La2MoWN6 (Pm)

This crystal was modelled from YWN3 (Pmc21) by replacing Y by La, then replacing 50% of the W by Mo in an ordered pattern.

How was it computed?
HSE06: hybrid DFT (our DFT code), gave the structure
r2SCAN: meta-GGA DFT (our DFT code), relaxed for itself
PBEsol: plane-wave DFT (our DFT code), relaxed for itself

Computing times, on virtual CPUs of a shared AMD EPYC server
Method | k-points | One run
HSE06 (our DFT code) | 7×5×5 | 2.4 min on 2 CPUs
PBEsol (our DFT code) | 7×5×5 | 51 s on 1 CPU
r2SCAN (our DFT code) | 7×5×5 | 86 s on 1 CPU
DD-r2SCANH (VASP) | 4×3×3 | not given
One run is the wall time to compute the 10-atom cell from scratch, at fixed geometry with those k-points, plus any analysis of its bands, orbitals and charges, which differs between methods. One run of DD-r2SCANH (VASP) leaves out the run for its permittivity.

Spin-orbit coupling is left out of the properties listed below, though the crystal holds W.

Where are the atoms?
data_La2MoWN6
_symmetry_space_group_name_H-M 'Pm'
_symmetry_Int_Tables_number 6
_cell_length_a 5.678
_cell_length_b 3.91
_cell_length_c 5.875
_cell_angle_alpha 90
_cell_angle_beta 90.76
_cell_angle_gamma 90
loop_
_atom_site_label
_atom_site_fract_x
_atom_site_fract_y
_atom_site_fract_z
N1 0.2508 0 0.3954
N2 0.7524 0 0.8885
N3 0.0436 0.5 0.6895
N4 0.9618 0.5 0.188
N5 0.4667 0.5 0.1221
N6 0.5381 0.5 0.622
La1 0.2265 0 0.9767
La2 0.7641 0 0.4644
Mo1 0.2602 0.5 0.4692
W1 0.7358 0.5 0.9605

Mo has 6 N at 1.80 to 2.37 Å; W has 6 N at 1.81 to 2.38 Å.

What does the calculation predict?
Property | HSE06 | r2SCAN | PBEsol
Band gap (eV) | 1.35 | 0.74 | 0.19
Formation energy (eV/atom) | −0.955 | −1.147 | −1.068
Volume per atom (Å³) | 13.04 | 13.17 | 12.73
Harmonic-mean electron mass (m_e) | n/a | 0.445 | n/a
Harmonic-mean hole mass (m_e) | n/a | 0.86 | n/a

In HSE06 the gap is indirect. LAK in the program VASP has no result, as it relaxes the crystal to another structure.

What is known of its stability?
At 0 K, HSE06 finds it unstable, with imaginary vibration at the zone centre (down to 116i cm⁻¹). The machine-learned potential SevenNet-l3i5 relaxes the crystal into a higher symmetry, or very nearly so.